Relaxed structures: Hg2Cd3S3Te2

In Hg2Cd3S3Te2, a fraction x of the Cd atoms was replaced by Zn. Every composition used one cell of 20 atoms with 6 of these sites, and the atoms and the lattice relaxed.

Hg2Cd3S3Te2 (Cm), relaxed in r2SCAN:
{"group": "Cm", "cell": {"a": 7.53, "b": 4.36, "c": 18.022, "beta": 97.89}, "sites": [["Cd", "2a", 0.1937, 0, 0.5823], ["Cd", "2a", 0.3, 0.5, 0.4006], ["Cd", "2a", 0.4057, 0, 0.2174], ["Hg", "2a", 0.1024, 0.5, 0.8063], ["Hg", "2a", 0.4974, 0.5, 0.991], ["S", "2a", 0.1467, 0, 0.4401], ["S", "2a", 0.2525, 0.5, 0.2575], ["S", "2a", 0.4498, 0.5, 0.8492], ["Te", "2a", 0.0489, 0.5, 0.6475], ["Te", "2a", 0.3531, 0, 0.0582]]}

Hg2Cd3S3Te2 (Cm), relaxed in PBEsol:
{"group": "Cm", "cell": {"a": 7.452, "b": 4.317, "c": 17.871, "beta": 97.84}, "sites": [["Cd", "2a", 0.1936, 0, 0.582], ["Cd", "2a", 0.3001, 0.5, 0.4006], ["Cd", "2a", 0.4058, 0, 0.2177], ["Hg", "2a", 0.1024, 0.5, 0.8065], ["Hg", "2a", 0.4971, 0.5, 0.9904], ["S", "2a", 0.1467, 0, 0.44], ["S", "2a", 0.2525, 0.5, 0.2573], ["S", "2a", 0.4498, 0.5, 0.849], ["Te", "2a", 0.049, 0.5, 0.6478], ["Te", "2a", 0.3531, 0, 0.0585]]}

Hg4ZnCd5S6Te4 (Cm), relaxed in PBEsol:
{"group": "Cm", "cell": {"a": 35.146, "b": 4.281, "c": 7.427, "beta": 94.02}, "sites": [["Cd", "2a", 0.1092, 0.5, 0.2032], ["Cd", "2a", 0.1101, 0, 0.7035], ["Cd", "2a", 0.202, 0, 0.3979], ["Cd", "2a", 0.2031, 0.5, 0.9039], ["Cd", "2a", 0.2919, 0.5, 0.5957], ["Hg", "2a", 0.4, 0.5, 0.2975], ["Hg", "2a", 0.4016, 0, 0.8027], ["Hg", "2a", 0.4933, 0, 0.4977], ["Hg", "2a", 0.4952, 0.5, 0.9958], ["S", "2a", 0.1298, 0, 0.3755], ["S", "2a", 0.1307, 0.5, 0.8787], ["S", "2a", 0.2203, 0.5, 0.5735], ["S", "2a", 0.2253, 0, 0.0758], ["S", "2a", 0.4221, 0, 0.4743], ["S", "2a", 0.4239, 0.5, 0.9754], ["Te", "2a", 0.0291, 0.5, 0.1782], ["Te", "2a", 0.0295, 0, 0.6739], ["Te", "2a", 0.3197, 0.5, 0.259], ["Te", "2a", 0.3217, 0, 0.7894], ["Zn", "2a", 0.2915, 0, 0.0984]]}

Hg4Zn3Cd3S6Te4 (Cm), relaxed in PBEsol:
{"group": "Cm", "cell": {"a": 34.772, "b": 4.189, "c": 7.326, "beta": 93.55}, "sites": [["Cd", "2a", 0.2113, 0, 0.4103], ["Cd", "2a", 0.2985, 0, 0.099], ["Cd", "2a", 0.3889, 0, 0.7951], ["Hg", "2a", 0.0031, 0, 0.0162], ["Hg", "2a", 0.0048, 0.5, 0.4973], ["Hg", "2a", 0.0983, 0, 0.7018], ["Hg", "2a", 0.1011, 0.5, 0.1952], ["S", "2a", 0.0749, 0, 0.0266], ["S", "2a", 0.0762, 0.5, 0.5196], ["S", "2a", 0.278, 0.5, 0.9054], ["S", "2a", 0.2833, 0, 0.444], ["S", "2a", 0.3673, 0.5, 0.6077], ["S", "2a", 0.3716, 0, 0.1392], ["Te", "2a", 0.1794, 0, 0.7403], ["Te", "2a", 0.1812, 0.5, 0.2085], ["Te", "2a", 0.4641, 0.5, 0.3295], ["Te", "2a", 0.4693, 0, 0.8224], ["Zn", "2a", 0.2112, 0.5, 0.8934], ["Zn", "2a", 0.3002, 0.5, 0.599], ["Zn", "2a", 0.3874, 0.5, 0.2995]]}

Hg4Zn5CdS6Te4 (Cm), relaxed in PBEsol:
{"group": "Cm", "cell": {"a": 34.39, "b": 4.143, "c": 7.177, "beta": 94.01}, "sites": [["Cd", "2a", 0.2017, 0.5, 0.8991], ["Hg", "2a", 0.3966, 0, 0.8005], ["Hg", "2a", 0.3995, 0.5, 0.298], ["Hg", "2a", 0.496, 0, 0.4979], ["Hg", "2a", 0.497, 0.5, 0.9965], ["S", "2a", 0.1281, 0.5, 0.8762], ["S", "2a", 0.1319, 0, 0.3782], ["S", "2a", 0.2201, 0.5, 0.5558], ["S", "2a", 0.2221, 0, 0.0925], ["S", "2a", 0.4242, 0, 0.4775], ["S", "2a", 0.4247, 0.5, 0.9727], ["Te", "2a", 0.0359, 0, 0.6756], ["Te", "2a", 0.0362, 0.5, 0.1801], ["Te", "2a", 0.3153, 0, 0.7727], ["Te", "2a", 0.3185, 0.5, 0.2741], ["Zn", "2a", 0.1124, 0, 0.7031], ["Zn", "2a", 0.113, 0.5, 0.2064], ["Zn", "2a", 0.2, 0, 0.3991], ["Zn", "2a", 0.2875, 0.5, 0.5914], ["Zn", "2a", 0.2893, 0, 0.1025]]}

Hg2Zn3S3Te2 (Cm), relaxed in r2SCAN:
{"group": "Cm", "cell": {"a": 7.146, "b": 4.147, "c": 17.391, "beta": 97.72}, "sites": [["Hg", "2a", 0.0975, 0.5, 0.7936], ["Hg", "2a", 0.4976, 0.5, 0.9937], ["S", "2a", 0.1462, 0, 0.4382], ["S", "2a", 0.2553, 0.5, 0.2656], ["S", "2a", 0.4499, 0.5, 0.8497], ["Te", "2a", 0.0437, 0.5, 0.6313], ["Te", "2a", 0.3588, 0, 0.0755], ["Zn", "2a", 0.1906, 0, 0.5729], ["Zn", "2a", 0.3005, 0.5, 0.4008], ["Zn", "2a", 0.41, 0, 0.2287]]}

Hg2Zn3S3Te2 (Cm), relaxed in PBEsol:
{"group": "Cm", "cell": {"a": 7.094, "b": 4.113, "c": 17.25, "beta": 97.73}, "sites": [["Hg", "2a", 0.098, 0.5, 0.7942], ["Hg", "2a", 0.4982, 0.5, 0.9935], ["S", "2a", 0.1459, 0, 0.4379], ["S", "2a", 0.255, 0.5, 0.2651], ["S", "2a", 0.4499, 0.5, 0.8494], ["Te", "2a", 0.0436, 0.5, 0.6319], ["Te", "2a", 0.3589, 0, 0.0752], ["Zn", "2a", 0.1905, 0, 0.5729], ["Zn", "2a", 0.3003, 0.5, 0.401], ["Zn", "2a", 0.4097, 0, 0.2289]]}
